Crystal record: Mg2YAg (F-43m)

This crystal was derived from Mg2LaAg (F-43m) by replacing La by Y.

How was it computed?
r2SCAN: meta-GGA DFT (our DFT code), gave the structure
HSE06: hybrid DFT (our DFT code), relaxed for itself

Computing times, on virtual CPUs of a shared AMD EPYC server
Method | k-points | One run
r2SCAN (our DFT code) | 9×9×9 | 24 s on 1 CPU
MS2 (GPAW) | 9×9×9 | not given
HSE06 (our DFT code) | 7×7×7 | 46 s on 2 CPUs
One run is the wall time to compute the 4-atom cell from scratch, at fixed geometry with those k-points, plus any analysis of its bands, orbitals and charges, which differs between methods.

The plasma energy is the unscreened one, from the bands' slopes on the Fermi surface, which was sampled on a fine grid of its own, and not on the k-mesh. It is not the plasmon's energy, which is shifted by transitions between bands. Among metals that have been measured, Drude fits to optical data mostly come within 10% of such values for simple and noble metals. They are up to about 40% lower for transition metals and their compounds, and lower still for strongly correlated ones. The resistivity is only the part that phonons cause in a perfect, ordered crystal, by the Boltzmann equation with harmonic phonons and no thermal expansion. ABINIT's is scaled to our DFT code's PBEsol plasma energy. In tests, half of 74 compounds measured 1.1 to 2 times r2SCAN's value, or 1.2 to 2.1 times PBEsol's, in part from their defects. A quarter measured more, carbides often several times as much, and a few about a third less than was computed. HSE06 tends to make a metal's bands too wide and its moments too large, so a GGA is often nearer to measurement.

Where are the atoms?
{"space_group": "F-43m (No. 216)", "abc_angstrom": [7.086, 7.086, 7.086], "angles": [90, 90, 90], "sites": [["Mg", "4b", 0, 0, 0.5], ["Mg", "4c", 0.25, 0.25, 0.25], ["Ag", "4d", 0.25, 0.25, 0.75], ["Y", "4a", 0, 0, 0]]}

What does the calculation predict?
Property | r2SCAN | HSE06
Formation energy (eV/atom) | −0.193 | −0.203
Volume per atom (Å³) | 22.24 | 22.52
Resistivity from phonons at 300 K (mean over directions), in μΩ cm | 23.2 | n/a
Drude plasma energy (mean over directions), in eV | 3.85 | n/a

It has no band gap in r2SCAN, and the states at the Fermi level are mainly Y d. It has none in HSE06 either.

What is known of its stability?
At 0 K, r2SCAN finds no imaginary vibration in a supercell of 32 atoms, though the machine-learned potential SevenNet-l3i5 finds a vibration that is very soft or unstable.